Tb3Co5Si (Imma)

The starting structure is that of Ce3Pt5Si (Imma), with Ce replaced by Tb, and Pt replaced by Co.

Method
VASP relaxed the atoms and the lattice in PBE, with PBE PAW potentials (Si, Co, Tb_3), a 520 eV cutoff, Gaussian smearing of 0.1 eV and 5×5×5 k-points along the computed cell's own vectors. The spins are collinear and spin–orbit coupling is left out, so no moment has an orbital part. An atom's moment is the part within a sphere round it, so the atoms' moments needn't add up to the cell's. In a test, such moments on V to Ni lay typically 0.2 to 0.4 μB from measured ordered moments. In a test, a search of spin orders like the one below ended with antiparallel spins for three in four known antiferromagnets, and with parallel ones for seven in eight ferromagnets.

Computing times, on virtual CPUs of a shared Intel Xeon server
Method | k-points | Work | Runs | Total CPU time
PBE (VASP) | 5×5×5 | 1 cell of 18 atoms, relaxed | 5 | 8.3 h
A total includes any relaxation, mostly from another method's geometry, and further runs for band edges, spin states, other properties or references, whose cells and meshes can differ.

The 4f electrons of Tb are frozen in the core, as in Tb³⁺, so no computed moment includes theirs. By Hund's rules the free ion has 9 μB, from spin and orbit together, and a crystal's field can lower that. The PBE formation energy is against the pure elements, each relaxed by the same method, and has no fitted corrections. In a test on known compounds, such values lay typically 0.05 eV per atom from measured enthalpies, and over 0.18 in one case of ten. It doesn't show whether the crystal is stable against other compounds.

Results
Net spin moment of the 18-atom cell, without the 4f electrons of Tb: PBE gives 4.71 μB
Formation energy: PBE gives −0.222 eV/atom
Volume: PBE gives 16.32 Å³ per atom

In PBE the state given has parallel spins, and no gap or one of under 0.1 eV. Its spins started with sizes of 2.5 μB on Co. The crystal was first relaxed from a start with parallel spins, and two other patterns of signs were then tried at that geometry. The first state is the one given. The nearest other had no atom with a moment of 0.1 μB or more, with a net moment of 0.00 μB for this cell, and lay 12 meV per atom of Co above it. An order that wasn't tried may lie lower. The relaxation kept the symmetry of the atoms and their starting spins. Any distortions of under 0.02 Å were then averaged out.

Structure
The crystal is orthorhombic, Imma (No. 74), with a = 7.246 Å, b = 11.318 Å, c = 7.163 Å. These and the sites are of the conventional cell, and the computed one has 18 atoms.

Element | Site | Position | Spin moment in PBE, without the 4f electrons of Tb (μB)
Si | 4e | 0, 3/4, 0.0390 | −0.02
Co | 16j | 0.2089, 0.1051, 0.0483 | 0.55
Co | 4d | 1/4, 1/4, 3/4 | 0.73
Tb | 8h | 0, 0.0460, 0.7232 | −0.12
Tb | 4e | 0, 1/4, 0.3641 | −0.15